Relaxed structures: KAcSeTe

Films of KAcSeTe with (11-20) faces were cut to different thicknesses. Each has the bulk's composition, and bare surfaces. The in-plane lattice was held at the bulk's, and all atoms relaxed.

The (11-20) surface of KAcSeTe (R3m), 4.6 Å film, relaxed in HSE06 (VASP):
8
Lattice="8.4298 0.0123 0 -2.6255 7.6955 0 0 0 15.3217" pbc="T T F"
Te 4.041 5.915 6.244
K 7.127 3.738 6.591
Se 1.633 1.783 6.654
Ac 4.063 0.045 7.019
Ac 2.75 3.893 8.302
Se 0.32 5.631 8.668
K 5.815 7.586 8.731
Te 5.354 2.067 9.078

The (11-20) surface of KAcSeTe (R3m), 4.6 Å film, relaxed in PBEsol (VASP):
8
Lattice="8.3029 0.0002 0 -2.5969 7.6117 0 0 0 15.3217" pbc="T T F"
Te 3.995 5.811 6.267
K 7.013 3.691 6.587
Se 1.584 1.784 6.67
Ac 4.001 0.041 6.974
Ac 2.703 3.847 8.348
Se 0.286 5.59 8.652
K 5.715 7.497 8.735
Te 5.294 2.005 9.054

The (11-20) surface of KAcSeTe (R3m), 4.6 Å film, relaxed in r2SCAN (VASP):
8
Lattice="8.395 -0.0058 0 -2.6312 7.7122 0 0 0 15.3217" pbc="T T F"
Te 4.032 5.9 6.25
K 7.093 3.728 6.565
Se 1.602 1.795 6.667
Ac 4.043 0.04 6.989
Ac 2.728 3.896 8.333
Se 0.286 5.651 8.655
K 5.777 7.584 8.756
Te 5.348 2.044 9.072

The (11-20) surface of KAcSeTe (R3m), 7.0 Å film, relaxed in HSE06 (VASP):
12
Lattice="8.4298 0.0123 0 -2.6255 7.6955 0 0 0 17.6435" pbc="T T F"
Te 3.88 5.795 6.304
K -1.151 3.723 6.45
Ac 3.98 0.019 6.707
Se 1.721 1.891 6.662
Te 5.497 1.927 8.822
Ac 2.74 3.854 8.822
Se 0.253 5.856 8.822
K 5.76 7.622 8.822
Ac 3.98 0.019 10.937
Se 1.721 1.891 10.982
K -1.151 3.723 11.193
Te 3.88 5.795 11.339

The (11-20) surface of KAcSeTe (R3m), 7.0 Å film, relaxed in PBEsol (VASP):
12
Lattice="8.3029 0.0002 0 -2.5969 7.6117 0 0 0 17.6435" pbc="T T F"
Te 3.851 5.708 6.343
K -1.175 3.719 6.482
Ac 3.926 0.005 6.708
Se 1.676 1.865 6.679
Te 5.424 1.881 8.822
Ac 2.691 3.796 8.822
Se 0.236 5.793 8.822
K 5.672 7.53 8.822
Ac 3.926 0.005 10.936
Se 1.676 1.865 10.964
K -1.175 3.719 11.162
Te 3.851 5.708 11.3

The (11-20) surface of KAcSeTe (R3m), 7.0 Å film, relaxed in r2SCAN (VASP):
12
Lattice="8.395 -0.0058 0 -2.6312 7.7122 0 0 0 17.6435" pbc="T T F"
Te 3.877 5.79 6.301
K -1.17 3.755 6.447
Ac 3.964 0.006 6.691
Se 1.694 1.882 6.661
Te 5.487 1.912 8.822
Ac 2.721 3.847 8.822
Se 0.227 5.86 8.822
K 5.726 7.622 8.822
Ac 3.964 0.006 10.953
Se 1.694 1.882 10.982
K -1.17 3.755 11.197
Te 3.877 5.79 11.342

The (11-20) surface of KAcSeTe (R3m), 9.3 Å film, relaxed in HSE06 (VASP):
16
Lattice="8.4298 0.0123 0 -2.6255 7.6955 0 0 0 19.9652" pbc="T T F"
Te 3.939 5.772 6.263
K -1.271 3.808 6.542
Se 1.696 1.838 6.62
Ac 1.399 7.689 6.795
Ac 2.718 3.83 8.596
K 5.794 7.653 8.645
Se 0.317 5.848 8.835
Te 5.454 1.904 8.866
Se 1.63 2 11.13
Te 4.141 5.751 11.099
K 7.107 3.805 11.32
Ac 1.405 7.678 11.369
Ac 2.712 3.841 13.17
Se 0.383 5.686 13.346
K -2.583 7.656 13.423
Te 5.252 1.924 13.702

The (11-20) surface of KAcSeTe (R3m), 9.3 Å film, relaxed in PBEsol (VASP):
16
Lattice="8.3029 0.0002 0 -2.5969 7.6117 0 0 0 19.9652" pbc="T T F"
Te 3.903 5.698 6.326
Se 1.646 1.816 6.649
K -1.257 3.773 6.574
Ac 1.364 7.595 6.802
Ac 2.666 3.778 8.628
K 5.702 7.564 8.688
Te 5.379 1.864 8.875
Se 0.288 5.787 8.853
Se 1.587 1.981 11.112
Te 4.081 5.67 11.09
K 7.001 3.758 11.277
Ac 1.368 7.583 11.337
Ac 2.663 3.789 13.163
Se 0.347 5.622 13.316
K -2.556 7.579 13.391
Te 5.202 1.893 13.639

The (11-20) surface of KAcSeTe (R3m), 9.3 Å film, relaxed in r2SCAN (VASP):
16
Lattice="8.395 -0.0058 0 -2.6312 7.7122 0 0 0 19.9652" pbc="T T F"
Te 3.932 5.776 6.265
K -1.263 3.816 6.52
Se 1.662 1.837 6.622
Ac 1.367 7.694 6.77
Ac 2.699 3.831 8.6
K 5.76 7.656 8.678
Te 5.441 1.891 8.85
Se 0.284 5.853 8.829
Se 1.6 1.996 11.136
Te 4.125 5.747 11.115
K 7.076 3.8 11.287
Ac 1.384 7.687 11.365
Ac 2.683 3.837 13.195
Se 0.346 5.693 13.343
K -2.579 7.672 13.445
Te 5.248 1.92 13.701
